Trigonal Ru3Rh2Co2 from first principles

The starting structure is that of Rh (Fm-3m), with 3/7 of the Rh replaced by Ru and 2/7 of the Rh replaced by Co in one ordered arrangement.

We optimised the atoms and lattice with plane-wave PBEsol in our DFT code, keeping the symmetry. We then ran r2SCAN (VASP) on the result. For comparison we relaxed it with the machine-learned potential MACE-MPA-0.

Computing times, on virtual CPUs of a shared AMD EPYC server
Method | k-points | One run
PBEsol (our DFT code) | 17×17×17 | 3.1 min on 2 CPUs
r2SCAN (VASP) | 17×17×17 | not given
MACE-MPA-0 | n/a | under 1 s on 1 CPU
PBEsol+DMFT (w2dynamics) | 14×14×14 | not given
One run is the wall time to compute the 7-atom cell from scratch, at fixed geometry with those k-points, plus any analysis of its bands, orbitals and charges, which differs between methods. DMFT's k-points and times are for primitive cells, which can have fewer atoms, and one run covers its bands and all the iterations of its loop.

The density of states is a broadened average over interpolated bands, and can be 20% or more from the value at the Fermi level itself. Bulk Ru3Rh2Co2 was computed with parallel spins. At its relaxed geometry under PBEsol, the lower of two antiparallel starts ends within 15 meV per magnetic atom, so the true order is left open.

The crystal is trigonal (R-3m). Its primitive cell in POSCAR format:
Ru3Rh2Co2
1.0
2.6333 0 0
-1.3166 -2.2805 0
0 1.5203 -14.8066
Co Ru Rh
2 3 2
Direct
0.9286 0.8572 0.7858
0.0714 0.1428 0.2142
0.2157 0.4313 0.647
0.7843 0.5687 0.353
0.5 0 0.5
0.6415 0.283 0.9245
0.3585 0.717 0.0755

At 0 K, MACE-MPA-0 finds no imaginary vibration at the zone centre. In PBEsol it is unstable against its elements.

Property | PBEsol | MACE-MPA-0 | r2SCAN
Formation energy (eV/atom) | 0.126 | 0.134 | n/a
Spin moment per atom (μB) | 0.47 | n/a | 0.71
Volume per atom (Å³) | 12.70 | 13.33 | n/a
Bulk modulus (GPa) | n/a | 256 | n/a
Density of states at E_F (states/eV per atom) | 1.32 | n/a | 1.14

It has no band gap in PBEsol, and the states at the Fermi level are mainly Ru d, Co d and Rh d. r2SCAN in our DFT code has no result, as its electronic state failed the program's own checks. Dynamical mean-field theory (PBEsol+DMFT in w2dynamics; U = 7.3 eV and J = 0.88 eV on Co d; U = 4.5 eV and J = 0.67 eV on Rh d; U = 4.7 eV and J = 0.62 eV on Ru d) describes the paramagnet at 600 K. Such results depend on U and J. The paramagnet is a Fermi liquid. It has a mass enhancement of 1.6 and no large unscreened d moment.